Relaxed structures from a DFT study of C on Be's site in BeO (P63mc)

They can include metastable forms and reference structures, such as a clean host or a free molecule. Learned potentials proposed many of the starting structures, and made any amorphous part.

A periodic cell (Be111CO112, charge +1, atomic moments summing to 0.8 μB), relaxed in r2SCAN:
224
Lattice="-1.3454 11.6517 -4.3705 -9.4179 6.991 4.3705 9.4179 -2.3303 8.741" pbc="T T T"
O -1.349 8.546 -2.72
O -2.694 10.876 -2.735
O -0.002 10.886 -2.719
O -4.037 13.203 -2.734
Be -1.36 10.092 -2.184
Be -2.761 12.389 -2.222
O -2.674 12.438 -0.588
O -1.329 5.394 -0.525
O -2.688 7.756 -0.533
O -0.005 7.757 -0.535
O -4.036 10.098 -0.541
O -1.348 10.096 -0.542
O 1.337 10.097 -0.539
O -5.382 12.43 -0.542
O -6.737 14.767 -0.535
O 0.103 2.981 -0.435
Be -1.409 3.874 0.036
Be -2.694 6.206 0.001
Be 0.001 6.211 0.008
Be -4.036 8.542 -0.003
Be -1.348 8.539 0
Be 1.34 8.542 0.001
Be -5.381 10.876 -0.007
Be -2.69 10.873 -0.013
Be -0.005 10.868 0
Be 2.686 10.87 0.003
Be -6.731 13.207 -0.005
Be -4.038 13.207 -0.015
Be -8.082 15.537 -0.001
Be -9.46 17.817 0.036
C 0.222 1.682 0.095
O 0.107 1.617 1.501
O -2.692 6.21 1.65
O 2.694 6.219 1.649
O -1.35 8.544 1.648
O 1.337 8.544 1.649
O 4.026 8.541 1.645
O -5.383 10.874 1.647
O -2.693 10.88 1.635
O -0.009 10.878 1.642
O 2.672 10.875 1.646
O -6.73 13.201 1.648
O -4.033 13.202 1.633
O -1.348 13.205 1.634
O -8.078 15.538 1.648
O -5.386 15.532 1.643
O -4.037 3.881 1.65
O -1.337 3.878 1.652
O 1.375 3.908 1.664
O -5.388 6.217 1.657
O 0 6.212 1.654
O -6.746 8.545 1.67
O -4.042 8.545 1.65
O -8.082 10.859 1.67
O -9.419 13.199 1.657
Be 1.439 0.752 2.203
Be -2.704 3.098 2.186
Be 2.723 3.124 2.216
Be 0.025 3.201 2.204
Be -4.042 5.436 2.185
Be 4.04 5.44 2.192
Be -1.35 5.452 2.192
Be 1.357 5.468 2.201
Be -5.383 7.767 2.181
Be -2.693 7.769 2.182
Be -0.005 7.772 2.188
Be 2.685 7.773 2.187
Be -6.715 10.106 2.183
Be -4.032 10.101 2.178
Be -1.351 10.1 2.181
Be 1.333 10.098 2.186
Be 4.012 10.094 2.184
Be -8.074 12.429 2.181
Be -5.378 12.431 2.176
Be -2.691 12.429 2.179
Be -0.005 12.427 2.186
Be -9.422 14.756 2.185
Be -6.729 14.757 2.181
Be -4.04 14.755 2.176
Be -8.063 17.078 2.19
O 6.485 9.959 3.739
O 1.345 0.783 3.811
O 4.038 0.775 3.84
O -2.694 3.107 3.828
O 0.005 3.103 3.812
O 2.693 3.104 3.846
O 5.382 3.102 3.842
O -4.048 5.441 3.835
O -1.349 5.434 3.834
O 1.339 5.436 3.842
O 4.023 5.419 3.841
O -6.757 5.475 3.843
O 5.337 7.709 3.833
O -5.391 7.777 3.839
O -2.693 7.765 3.833
O -0.01 7.764 3.836
O 2.669 7.758 3.837
O -6.69 10.12 3.849
O -4.027 10.1 3.833
O -1.352 10.098 3.832
O 1.318 10.096 3.836
O 3.961 10.091 3.833
O -8.072 12.417 3.839
O -5.378 12.435 3.83
O -2.691 12.429 3.829
O -0.007 12.43 3.836
O -6.735 14.758 3.831
O -4.044 14.755 3.822
O -8.131 7.92 3.934
Be 6.665 8.533 4.334
Be 5.339 10.828 4.335
Be 0.001 1.554 4.364
Be 2.699 1.555 4.381
Be 5.385 1.551 4.378
Be -4.043 3.886 4.367
Be -1.354 3.885 4.369
Be 1.353 3.888 4.38
Be 4.04 3.879 4.383
Be -5.386 6.219 4.376
Be -2.696 6.213 4.371
Be -0.005 6.217 4.376
Be 2.687 6.212 4.377
Be 5.366 6.192 4.372
Be -4.017 8.549 4.371
Be -1.347 8.546 4.37
Be 1.334 8.543 4.372
Be 4.014 8.534 4.358
Be -6.631 8.609 4.412
Be -7.968 10.926 4.413
Be -5.341 10.898 4.375
Be -2.683 10.878 4.37
Be -0.012 10.875 4.372
Be 2.658 10.871 4.37
Be -6.715 13.219 4.37
Be -4.032 13.209 4.366
Be -1.349 13.205 4.371
Be 1.336 13.206 4.372
Be -5.385 15.535 4.366
Be -2.701 15.525 4.359
O 6.692 -0.773 5.992
O 2.684 1.554 6.021
O 5.38 1.55 6.027
O -1.347 3.879 6.011
O 1.341 3.883 6.021
O 4.035 3.878 6.031
O 6.733 3.872 6.03
O -5.384 6.217 6.021
O -2.695 6.213 6.018
O -0.004 6.212 6.025
O 2.687 6.211 6.029
O 5.378 6.203 6.028
O -4.027 8.545 6.02
O -1.344 8.543 6.022
O 1.34 8.543 6.027
O 4.03 8.541 6.019
O -6.691 8.558 6.033
O -5.369 10.878 6.025
O -2.687 10.874 6.023
O -0.006 10.876 6.027
O 2.679 10.878 6.026
O -4.041 13.195 6.015
O -1.348 13.206 6.024
O 1.337 13.216 6.028
O -2.705 15.507 5.992
Be 5.37 7.757 6.547
Be 4.019 10.094 6.546
Be -1.368 14.759 6.55
Be 4.029 0.772 6.557
Be 6.715 0.758 6.552
Be -0.003 3.105 6.554
Be 2.687 3.106 6.562
Be 5.38 3.1 6.561
Be 8.075 3.095 6.558
Be -4.037 5.432 6.553
Be -1.351 5.433 6.551
Be 1.341 5.437 6.557
Be 4.032 5.432 6.561
Be 6.724 5.429 6.556
Be -5.348 7.764 6.57
Be -2.684 7.766 6.556
Be -0.002 7.766 6.556
Be 2.686 7.766 6.554
Be -4.024 10.1 6.563
Be -1.346 10.096 6.559
Be 1.338 10.098 6.557
Be -2.695 12.426 6.555
Be -0.006 12.429 6.557
Be 2.681 12.43 6.554
Be -4.051 14.745 6.553
O 4.024 0.778 8.209
O 6.729 0.761 8.208
O 0 3.105 8.203
O 2.684 3.11 8.215
O 5.382 3.101 8.213
O -4.048 5.433 8.196
O -1.355 5.432 8.199
O 1.339 5.437 8.215
O 4.032 5.437 8.215
O -2.69 7.769 8.207
O -0.003 7.762 8.216
O 2.688 7.766 8.213
O -1.345 10.092 8.216
O 1.342 10.095 8.214
O -2.695 12.419 8.209
O -0.006 12.432 8.211
O -1.359 14.769 8.207
Be 5.368 1.544 8.739
Be 1.338 3.882 8.737
Be 4.033 3.881 8.743
Be -2.706 6.211 8.732
Be -0.021 6.202 8.725
Be 2.688 6.214 8.735
Be -1.349 8.54 8.738
Be 1.344 8.543 8.735
Be -2.69 10.869 8.746
Be -0.003 10.874 8.743
Be -1.36 13.199 8.739
O 1.332 3.907 10.415
O -0.028 6.199 10.397
O -1.332 8.523 10.416
Be 2.681 3.116 10.927
Be -1.419 5.397 10.931
Be 1.311 5.458 10.852
Be 0 7.729 10.853

A periodic cell (Be111CO112), relaxed in r2SCAN:
224
Lattice="-1.3454 11.6517 -4.3705 -9.4179 6.991 4.3705 9.4179 -2.3303 8.741" pbc="T T T"
O -1.343 8.536 -2.718
O -2.683 10.895 -2.724
O 0 10.868 -2.734
O -4.087 13.21 -2.693
Be -1.334 10.091 -2.192
Be -2.755 12.428 -2.183
O -2.692 12.433 -0.558
O -1.35 5.338 -0.497
O -2.681 7.744 -0.537
O -0.005 7.731 -0.529
O -4.026 10.092 -0.544
O -1.345 10.087 -0.545
O 1.339 10.088 -0.543
O -5.385 12.414 -0.526
O -6.725 14.73 -0.525
Be -2.688 6.181 0.004
Be -0.017 6.152 0.012
Be -4.027 8.533 -0.005
Be -1.341 8.525 -0.003
Be 1.338 8.527 -0.003
Be -5.376 10.862 0.001
Be -2.686 10.866 -0.008
Be -0.005 10.877 -0.029
Be 2.685 10.868 -0.008
Be -6.73 13.187 0.012
Be -4.047 13.198 0.012
Be -8.067 15.509 0.005
Be -5.395 15.528 0.018
C -0.671 2.113 0.187
Be -1.53 3.703 0.157
O -0.089 1.641 1.492
O -5.384 6.211 1.647
O -6.699 8.542 1.629
O -4.022 8.546 1.642
O -1.338 8.543 1.647
O 1.347 8.541 1.648
O -5.366 10.871 1.647
O -2.682 10.876 1.64
O 0.001 10.88 1.628
O 2.691 10.873 1.645
O -1.349 13.203 1.635
O -4.066 3.885 1.66
O 1.333 3.876 1.65
O -2.702 6.222 1.658
O -0.003 6.208 1.663
O 2.691 6.208 1.652
O 4.04 8.544 1.655
O -8.059 10.853 1.652
O -9.423 13.175 1.67
O -6.73 13.188 1.663
O -4.034 13.199 1.655
O -8.076 15.514 1.659
O -5.388 15.527 1.664
O -1.405 3.939 1.759
Be 1.373 0.764 2.082
Be -2.74 3.117 2.243
Be 2.698 3.098 2.175
Be -0.031 3.185 2.22
Be -4.046 5.44 2.192
Be 1.346 5.441 2.186
Be 4.044 5.439 2.183
Be -1.365 5.475 2.219
Be -5.368 7.763 2.186
Be -2.688 7.771 2.185
Be 0.004 7.765 2.184
Be 2.695 7.767 2.182
Be -6.7 10.077 2.183
Be -4.023 10.094 2.182
Be -1.338 10.097 2.176
Be 1.344 10.097 2.174
Be 4.039 10.098 2.187
Be -8.074 12.401 2.195
Be -5.378 12.418 2.191
Be -2.689 12.423 2.185
Be -0.007 12.426 2.175
Be -9.421 14.734 2.193
Be -6.732 14.743 2.194
Be -4.038 14.754 2.192
Be -8.072 17.075 2.174
O 1.317 0.79 3.767
O 4.025 0.77 3.822
O -0.004 3.109 3.832
O 2.691 3.11 3.823
O 5.383 3.107 3.833
O -6.691 5.376 3.834
O -4.023 5.422 3.843
O 1.35 5.434 3.835
O 4.048 5.448 3.832
O -7.885 7.643 3.772
O -5.313 7.752 3.831
O -2.666 7.762 3.837
O 0.011 7.765 3.836
O 2.703 7.769 3.833
O 5.416 7.808 3.843
O -9.175 9.843 3.77
O -6.659 10.084 3.831
O -4.007 10.094 3.835
O -1.335 10.096 3.83
O 1.342 10.094 3.828
O 4.039 10.104 3.841
O -8.074 12.374 3.847
O -5.373 12.423 3.842
O -2.689 12.426 3.836
O -0.016 12.425 3.826
O -6.731 14.742 3.843
O -4.033 14.756 3.844
O -2.706 3.099 3.867
O -1.342 5.449 3.865
Be 2.678 1.553 4.339
Be -8.029 6.218 4.334
Be -6.712 8.496 4.324
Be -0.004 1.554 4.359
Be 5.371 1.552 4.358
Be -1.357 3.89 4.382
Be 1.353 3.885 4.369
Be 4.041 3.887 4.363
Be -5.372 6.201 4.36
Be -2.69 6.215 4.382
Be 0.007 6.217 4.379
Be 2.699 6.215 4.366
Be 5.398 6.224 4.369
Be -4.01 8.538 4.369
Be -1.333 8.542 4.369
Be 1.352 8.543 4.367
Be 4.046 8.555 4.372
Be 6.792 8.552 4.389
Be -7.99 10.816 4.382
Be -5.349 10.863 4.369
Be -2.677 10.872 4.371
Be -0.001 10.873 4.368
Be 2.675 10.876 4.366
Be -6.728 13.185 4.372
Be -4.033 13.203 4.375
Be -1.35 13.202 4.373
Be 1.317 13.203 4.368
Be -5.384 15.527 4.374
O 6.735 -0.783 6.025
O 2.675 1.549 5.994
O 5.361 1.555 5.998
O -1.347 3.88 6.024
O 1.343 3.879 6.011
O 4.034 3.883 6.011
O 6.734 3.86 6.034
O -5.382 6.205 6.019
O -2.693 6.21 6.031
O 0.005 6.21 6.025
O 2.695 6.211 6.013
O 5.392 6.213 6.017
O -6.723 8.545 6.001
O -4.028 8.542 6.025
O -1.341 8.538 6.023
O 1.347 8.539 6.019
O 4.038 8.54 6.022
O -5.376 10.875 6.023
O -2.685 10.871 6.025
O -0.004 10.865 6.022
O 2.676 10.867 6.021
O -4.028 13.212 6.029
O -1.347 13.2 6.025
O 1.335 13.189 6.019
O -2.682 15.551 6.038
Be 4.018 0.776 6.541
Be 6.693 0.78 6.543
Be 2.688 3.102 6.543
Be 4.04 5.435 6.548
Be -5.379 7.761 6.54
Be -0.001 3.104 6.553
Be 5.374 3.103 6.552
Be 8.077 3.053 6.595
Be -4.04 5.432 6.56
Be -1.345 5.434 6.556
Be 1.353 5.431 6.55
Be 6.735 5.42 6.557
Be -2.687 7.764 6.561
Be 0.004 7.762 6.558
Be 2.692 7.761 6.552
Be 5.383 7.762 6.551
Be -4.031 10.095 6.555
Be -1.344 10.088 6.562
Be 1.337 10.09 6.559
Be 4.006 10.088 6.568
Be -2.686 12.424 6.56
Be -0.004 12.417 6.56
Be 2.672 12.419 6.564
Be -4.025 14.77 6.56
Be -1.329 14.757 6.554
O 8.157 -1.429 8.232
O 3.984 0.776 8.196
O 6.563 0.806 8.171
O -0.005 3.102 8.202
O 2.687 3.1 8.191
O 5.357 3.116 8.204
O -4.04 5.43 8.211
O -1.345 5.431 8.203
O 1.359 5.425 8.19
O 4.043 5.437 8.195
O -2.693 7.761 8.213
O 0.005 7.757 8.208
O 2.697 7.762 8.199
O -1.346 10.08 8.217
O 1.344 10.084 8.213
O -2.686 12.422 8.213
O 0 12.406 8.214
O -1.333 14.752 8.205
Be 5.293 1.578 8.738
Be -1.341 3.883 8.743
Be 1.349 3.875 8.736
Be 4.025 3.891 8.738
Be -2.691 6.207 8.738
Be 0.018 6.193 8.72
Be 2.7 6.208 8.738
Be 1.354 8.531 8.739
Be -1.335 13.196 8.742
Be 6.68 -0.699 8.769
Be -1.341 8.526 8.751
Be -2.686 10.863 8.751
Be -0.004 10.855 8.755
O 0.028 6.176 10.348
O 1.354 3.852 10.368
O -1.331 8.496 10.416
Be 2.693 3.092 10.929
Be -1.301 5.463 10.883
Be 0.046 7.692 10.876
Be 1.39 5.403 10.964

A periodic cell (Be51CO52, charge -2), relaxed in r2SCAN:
104
Lattice="6.7271 6.991 0 -2.6908 9.3213 0 4.0363 2.3303 8.741" pbc="T T T"
Be 0.004 6.179 0.006
Be 1.487 3.934 0.151
Be 5.239 10.925 0.179
O 2.703 6.238 1.648
O 5.383 6.222 1.646
O -1.351 8.543 1.649
O 1.334 8.541 1.648
O -0.006 10.874 1.643
O 2.669 10.863 1.649
O 4.036 13.226 1.643
O 4.056 3.876 1.652
O -0.001 6.208 1.67
O 4.028 8.564 1.651
O 1.428 3.949 1.781
O 6.724 8.607 1.793
O 5.283 10.94 1.808
Be 5.418 7.818 2.129
Be -1.395 10.136 2.134
Be 2.699 3.087 2.195
Be 4.048 5.447 2.16
Be 1.364 5.469 2.221
Be -0.014 7.776 2.176
Be 2.702 7.786 2.166
Be 1.319 10.095 2.171
Be 4.005 10.091 2.232
Be 6.721 10.118 2.181
Be 2.712 12.415 2.156
Be 5.364 12.462 2.239
Be 4.032 14.781 2.163
O 2.674 3.061 3.804
O 4.036 5.42 3.81
O 8.071 7.747 3.844
O -0.001 7.763 3.837
O 2.688 7.771 3.822
O 5.367 7.766 3.839
O 1.34 10.084 3.825
O 2.729 12.391 3.776
O 4.038 14.753 3.816
O 1.342 5.458 3.852
O 4.024 10.075 3.87
O 6.721 10.122 3.881
O 5.383 12.451 3.875
Be 4.041 3.796 4.255
Be 2.681 6.222 4.34
Be 5.398 6.224 4.327
Be 6.726 8.546 4.346
Be 1.347 3.879 4.371
Be 1.343 8.538 4.369
Be 4.039 8.527 4.382
Be -0.015 10.848 4.375
Be 2.687 10.853 4.379
Be 5.379 10.874 4.386
Be 4.028 13.206 4.375
Be 6.728 13.209 4.398
Be 5.376 15.534 4.369
O 4.044 3.707 5.789
O 2.687 6.207 5.956
O 5.395 6.199 5.957
O 1.348 8.513 6.016
O 4.04 8.508 6.032
O 6.726 8.533 6.023
O 2.695 10.812 6
O 5.37 10.866 6.032
O 8.074 10.88 6.005
O 4.033 13.201 6
O 6.729 13.198 6.033
O 5.374 15.509 6.019
O 6.718 17.805 6.001
Be 4.045 5.277 6.227
Be 2.703 3.084 6.589
Be 2.698 7.727 6.567
Be 5.387 7.733 6.562
Be 8.072 7.748 6.561
Be 1.342 10.081 6.551
Be 4.03 10.07 6.573
Be 6.736 10.094 6.561
Be 2.674 12.396 6.586
Be 5.367 12.42 6.568
Be 8.103 12.412 6.576
Be 4.011 14.735 6.57
Be 6.724 14.744 6.559
O 4.004 4.822 7.631
O 9.221 9.952 8.132
O 2.868 12.278 8.127
O 6.76 5.421 8.215
O 8.053 7.708 8.21
O 2.66 7.781 8.218
O 5.416 7.78 8.217
O 4.047 10.033 8.213
O 6.693 10.101 8.204
O 5.404 12.417 8.203
O 8.043 12.437 8.219
O 6.735 14.747 8.209
O 8.064 17.072 8.192
C 4.034 5.636 8.585
Be 6.747 8.562 8.723
Be 9.412 8.564 8.716
Be 2.69 10.887 8.718
Be 5.364 10.863 8.724
Be 8.115 10.854 8.713
Be 3.981 13.164 8.714
Be 6.709 13.181 8.734
Be 5.39 15.508 8.734
Be 8.067 15.557 8.732

A periodic cell (Be51CO52, charge -1, atomic moments summing to 0.7 μB), relaxed in r2SCAN:
104
Lattice="6.7271 6.991 0 -2.6908 9.3213 0 4.0363 2.3303 8.741" pbc="T T T"
Be 5.685 6.481 0.024
Be 1.297 8.551 0.007
Be 0.071 10.976 0.009
Be -1.475 8.4 0.171
C 0.409 0.679 0.308
O 1.381 3.871 1.624
O 4.06 3.875 1.648
O 0.024 6.174 1.646
O 2.714 6.211 1.638
O 6.87 8.444 1.577
O 4.067 8.533 1.633
O 5.398 10.845 1.633
O 2.711 10.858 1.644
O 5.426 6.208 1.673
O 1.36 8.525 1.666
O 0.046 10.849 1.655
O 4.041 13.173 1.655
O -1.283 8.409 1.794
Be 4.063 5.437 2.148
Be 6.768 10.098 2.081
Be 2.716 3.102 2.171
Be 1.377 5.418 2.153
Be 0.059 7.694 2.233
Be 5.385 7.737 2.173
Be 2.721 7.754 2.167
Be -1.235 10.006 2.238
Be 1.386 10.075 2.188
Be 4.058 10.08 2.167
Be 2.698 12.411 2.183
Be 5.397 12.398 2.171
Be 4.043 14.706 2.244
O 2.698 3.095 3.812
O 1.357 5.427 3.803
O 4.046 5.436 3.816
O 8.098 7.744 3.844
O 2.714 7.761 3.822
O 5.404 7.767 3.815
O 1.364 10.081 3.832
O 4.039 10.091 3.83
O 6.734 10.066 3.764
O 2.695 12.416 3.838
O 5.391 12.411 3.829
O 0.037 7.736 3.865
O 4.042 14.736 3.866
Be 1.339 3.874 4.323
Be 5.387 10.854 4.349
Be 4.03 3.889 4.364
Be 2.7 6.205 4.358
Be 5.385 6.205 4.376
Be 1.37 8.526 4.378
Be 4.047 8.543 4.368
Be 6.746 8.537 4.363
Be 0.021 10.865 4.373
Be 2.693 10.873 4.38
Be 4.04 13.189 4.379
Be 6.743 13.18 4.373
Be 5.402 15.512 4.389
O 8.017 10.895 5.937
O 4.004 3.899 5.992
O 2.67 6.223 5.99
O 5.391 6.231 6.002
O 1.35 8.534 6.007
O 9.423 8.527 5.981
O 4.029 8.563 6.019
O 6.727 8.558 5.997
O 2.673 10.907 6.037
O 5.358 10.876 6.005
O 4.03 13.211 6.018
O 6.714 13.196 6.011
O 5.393 15.53 6.014
Be 2.627 3.113 6.522
Be 1.33 10.086 6.548
Be 8.068 12.421 6.535
Be 2.644 12.497 6.532
Be 4.021 5.45 6.6
Be 2.689 7.761 6.559
Be 5.384 7.781 6.556
Be 8.082 7.781 6.59
Be 4.004 10.124 6.579
Be 6.712 10.106 6.552
Be 5.369 12.427 6.552
Be 4.04 14.781 6.556
Be 6.725 14.752 6.551
O 9.106 10.028 8.023
O 4.034 5.621 8.143
O 6.762 5.488 8.197
O 8.017 7.734 8.181
O 2.669 7.783 8.202
O 5.381 7.818 8.19
O 3.969 10.136 8.241
O 6.633 10.126 8.195
O 5.37 12.44 8.203
O 8.051 12.438 8.181
O 2.732 12.747 8.165
O 6.718 14.736 8.198
O 8.058 16.988 8.169
Be 5.358 6.229 8.684
Be 4.028 8.538 8.727
Be 6.754 8.555 8.704
Be 8.035 10.87 8.685
Be 6.733 13.198 8.722
Be 9.444 13.182 8.696
Be 8.046 15.494 8.725
Be 5.394 15.586 8.718

A periodic cell (Be51CO52, charge +1, atomic moments summing to 0.7 μB), relaxed in r2SCAN:
104
Lattice="6.7271 6.991 0 -2.6908 9.3213 0 4.0363 2.3303 8.741" pbc="T T T"
Be 1.419 3.954 0.026
Be -1.417 8.5 0.029
Be 0.073 10.937 0.031
Be 5.296 10.869 0.028
C 0.475 1.852 0.19
O 6.786 8.603 1.491
O 4.024 3.894 1.644
O -0.022 6.227 1.644
O 2.675 6.229 1.64
O 5.36 6.222 1.635
O -1.368 8.562 1.647
O 1.319 8.557 1.65
O 4.011 8.553 1.639
O 2.683 10.883 1.643
O 5.37 10.884 1.647
O 4.018 13.217 1.643
O 1.343 3.918 1.652
O 0.007 10.886 1.654
Be 5.289 7.736 2.131
Be 2.693 3.128 2.199
Be 4.014 5.445 2.175
Be 1.335 5.478 2.19
Be -0.011 7.769 2.189
Be 2.662 7.777 2.177
Be -1.277 10.07 2.21
Be 1.356 10.101 2.193
Be 4.013 10.1 2.185
Be 6.721 10.209 2.212
Be 2.676 12.436 2.181
Be 5.357 12.456 2.187
Be 4.003 14.766 2.183
O 2.667 3.116 3.826
O 4.016 5.449 3.83
O 1.326 5.451 3.832
O -0.021 7.78 3.831
O 2.676 7.775 3.831
O 5.376 7.786 3.778
O 8.053 7.78 3.806
O 1.33 10.104 3.834
O 4.011 10.108 3.831
O 6.705 10.104 3.81
O 2.669 12.438 3.833
O 5.359 12.439 3.832
O 4.013 14.766 3.83
Be 4.006 3.889 4.348
Be 5.365 6.226 4.346
Be 1.327 3.898 4.372
Be 2.669 6.225 4.362
Be 1.329 8.55 4.371
Be 4.016 8.558 4.356
Be 6.707 8.553 4.358
Be -0.013 10.887 4.372
Be 2.667 10.886 4.366
Be 5.35 10.887 4.366
Be 4.013 13.214 4.362
Be 6.706 13.216 4.368
Be 5.361 15.539 4.366
O 3.996 3.886 6
O 2.684 6.207 6.033
O 5.35 6.218 6.017
O 1.33 8.545 6.02
O 9.389 8.533 5.998
O 4.014 8.555 6.012
O 6.698 8.55 5.998
O 2.658 10.903 6.035
O 5.345 10.886 6.009
O 8.028 10.882 5.999
O 3.994 13.215 6.029
O 6.7 13.213 6.015
O 5.358 15.538 6.006
Be 4.014 5.408 6.465
Be 2.673 7.769 6.548
Be 5.357 7.783 6.54
Be 8.046 7.772 6.546
Be 1.309 10.102 6.549
Be 4.005 10.113 6.547
Be 6.691 10.107 6.548
Be 5.356 12.435 6.542
Be 8.043 12.423 6.547
Be 2.63 12.457 6.473
Be 4.023 14.775 6.541
Be 6.707 14.762 6.548
Be 9.358 10.085 6.581
O 9.26 10.031 8.147
O 6.727 5.455 8.204
O 2.686 7.736 8.207
O 5.35 7.776 8.196
O 8.03 7.752 8.194
O 3.974 10.132 8.207
O 6.657 10.107 8.194
O 5.349 12.439 8.2
O 8.048 12.428 8.196
O 6.713 14.759 8.202
O 8.044 17.087 8.202
O 4.071 5.323 8.263
O 2.579 12.547 8.264
Be 4.008 8.554 8.738
Be 6.711 8.567 8.725
Be 9.37 8.575 8.702
Be 8.051 10.85 8.706
Be 5.345 10.883 8.74
Be 6.713 13.208 8.733
Be 8.048 15.532 8.732
Be 5.386 15.555 8.732

A periodic cell (Be51CO52, charge +1, atomic moments summing to 0.8 μB), relaxed in r2SCAN:
104
Lattice="6.7271 6.991 0 -2.6908 9.3213 0 4.0363 2.3303 8.741" pbc="T T T"
Be 5.389 6.113 0.042
Be 2.707 6.24 0.006
Be -1.352 8.437 0.038
Be 1.35 8.552 0.004
Be 4.019 8.609 0.036
Be 0.021 10.927 0.033
Be 4.023 13.184 0.006
C 0.001 1.304 0.095
O 6.729 8.42 1.502
O 1.346 3.877 1.635
O 4.025 3.874 1.649
O 0.003 6.204 1.645
O 2.689 10.866 1.648
O 5.384 10.866 1.639
O 2.695 6.216 1.654
O 5.376 6.178 1.663
O -1.337 8.502 1.662
O 1.349 8.54 1.65
O 4.047 8.542 1.651
O -0.008 10.864 1.652
O 4.028 13.189 1.659
Be 6.729 10.168 2.148
Be 2.684 3.109 2.187
Be 1.348 5.437 2.178
Be 4.017 5.417 2.195
Be 0.02 7.738 2.197
Be 5.315 7.702 2.202
Be 2.684 7.764 2.193
Be -1.277 10.024 2.202
Be 1.359 10.088 2.191
Be 4.04 10.107 2.193
Be 2.683 12.419 2.19
Be 5.381 12.425 2.183
Be 4.036 14.722 2.214
O 2.689 3.105 3.837
O 1.34 5.428 3.827
O 4.037 5.441 3.833
O 0.002 7.759 3.839
O 2.691 7.778 3.829
O 5.395 7.773 3.807
O 8.072 7.759 3.816
O 1.342 10.101 3.837
O 4.036 10.103 3.839
O 6.733 10.078 3.788
O 2.685 12.429 3.844
O 5.379 12.421 3.837
O 4.043 14.746 3.844
Be 1.346 3.885 4.355
Be 4.034 3.901 4.359
Be 2.682 6.223 4.363
Be 5.39 6.215 4.367
Be 1.344 8.543 4.375
Be 4.033 8.549 4.37
Be 6.732 8.545 4.365
Be 0.005 10.877 4.367
Be 2.688 10.875 4.369
Be 5.385 10.87 4.363
Be 4.036 13.196 4.372
Be 6.725 13.197 4.373
Be 5.385 15.521 4.377
O 4.037 3.916 6.024
O 2.667 6.241 5.99
O 5.403 6.243 5.989
O 1.338 8.558 6.019
O 4.039 8.559 6.015
O 6.74 8.561 6.007
O 9.425 8.565 6.031
O 2.686 10.893 6.04
O 5.394 10.877 6.018
O 8.093 10.876 6.028
O 4.014 13.2 6.043
O 6.717 13.206 6.026
O 5.381 15.542 6.021
Be 2.723 3.131 6.481
Be 8.073 7.774 6.547
Be 4.043 10.106 6.55
Be 2.657 12.447 6.486
Be 8.077 12.446 6.546
Be 4.026 14.773 6.548
Be 4.035 5.519 6.559
Be 2.687 7.783 6.553
Be 5.39 7.788 6.55
Be 1.345 10.093 6.555
Be 6.742 10.106 6.552
Be 5.376 12.431 6.555
Be 6.723 14.761 6.552
O 4.038 5.716 8.106
O 6.712 5.441 8.204
O 2.666 7.823 8.203
O 5.422 7.838 8.198
O 8.085 7.782 8.204
O 4.038 10.121 8.207
O 6.776 10.126 8.209
O 5.345 12.435 8.213
O 8.079 12.436 8.203
O 6.712 14.756 8.207
O 8.064 17.066 8.219
O 9.578 10.084 8.301
O 2.53 12.408 8.304
Be 5.363 6.266 8.703
Be 4.044 8.545 8.728
Be 6.723 13.213 8.738
Be 9.439 13.252 8.707
Be 5.371 15.533 8.737

A periodic cell (Be51CO52, charge +2), relaxed in HSE06:
104
Lattice="6.7271 6.991 0 -2.6908 9.3213 0 4.0363 2.3303 8.741" pbc="T T T"
C -0.003 1.556 0.004
Be 1.419 3.904 0.036
Be 5.415 6.148 0.035
Be 0.002 6.204 0.01
Be 2.697 6.222 0.009
Be -1.367 8.468 0.038
Be 1.334 8.547 0.01
Be 3.98 8.6 0.039
Be 0.039 10.936 0.034
Be 2.662 10.885 0.004
Be 5.304 10.879 0.038
Be 1.368 13.223 0.003
Be 4.04 13.176 0.004
O 6.725 8.545 1.423
O 1.348 3.888 1.647
O 4.036 3.887 1.649
O 5.384 6.211 1.647
O -1.346 8.54 1.65
O 0.002 10.879 1.647
O 2.688 10.873 1.65
O 4.038 13.205 1.649
O 0 6.213 1.654
O 2.689 6.216 1.652
O 1.343 8.544 1.654
O 4.03 8.546 1.65
O 5.374 10.876 1.651
Be 2.7 3.113 2.196
Be 4.024 5.432 2.188
Be 1.346 5.455 2.196
Be 5.309 7.727 2.181
Be 0.012 7.756 2.2
Be 2.673 7.763 2.198
Be -1.274 10.056 2.181
Be 1.36 10.091 2.196
Be 4.022 10.104 2.208
Be 6.725 10.182 2.181
Be 2.694 12.426 2.185
Be 5.379 12.444 2.199
Be 4.037 14.744 2.206
O 2.688 3.107 3.83
O 1.344 5.435 3.84
O 4.037 5.443 3.83
O -0.001 7.768 3.84
O 2.691 7.765 3.841
O 5.392 7.773 3.798
O 8.063 7.774 3.798
O 1.343 10.098 3.84
O 4.032 10.098 3.842
O 6.727 10.087 3.798
O 2.694 12.426 3.832
O 5.38 12.426 3.841
O 4.036 14.757 3.841
Be 4.04 3.885 4.316
Be 1.344 3.886 4.358
Be 2.686 6.216 4.365
Be 5.386 6.214 4.357
Be 1.344 8.542 4.376
Be 4.032 8.547 4.371
Be 6.726 8.545 4.363
Be 0.002 10.874 4.357
Be 2.688 10.873 4.367
Be 5.376 10.875 4.371
Be 4.038 13.202 4.365
Be 6.723 13.205 4.376
Be 5.382 15.533 4.369
O 4.036 3.885 5.973
O 2.697 6.201 6.037
O 5.37 6.208 6.028
O 1.35 8.543 6.028
O 4.038 8.544 6.022
O 6.726 8.543 6.013
O 9.422 8.557 6.027
O 2.688 10.89 6.039
O 5.386 10.873 6.022
O 8.083 10.868 6.029
O 4.02 13.206 6.037
O 6.721 13.204 6.028
O 5.381 15.546 6.02
Be 2.71 3.118 6.449
Be 4.035 5.416 6.45
Be 5.378 7.77 6.55
Be 8.072 7.775 6.55
Be 1.348 10.089 6.548
Be 2.67 12.441 6.455
Be 8.061 12.43 6.548
Be 4.043 14.768 6.546
Be 2.696 7.764 6.552
Be 4.039 10.099 6.551
Be 6.726 10.094 6.55
Be 5.376 12.425 6.551
Be 6.727 14.76 6.553
O 6.737 5.452 8.212
O 2.709 7.726 8.213
O 5.377 7.745 8.209
O 8.098 7.804 8.21
O 4.018 10.113 8.212
O 6.75 10.104 8.21
O 5.336 12.432 8.212
O 8.053 12.429 8.214
O 6.726 14.759 8.211
O 8.078 17.073 8.213
O 4.034 5.213 8.27
O 9.613 10.21 8.27
O 2.494 12.543 8.273
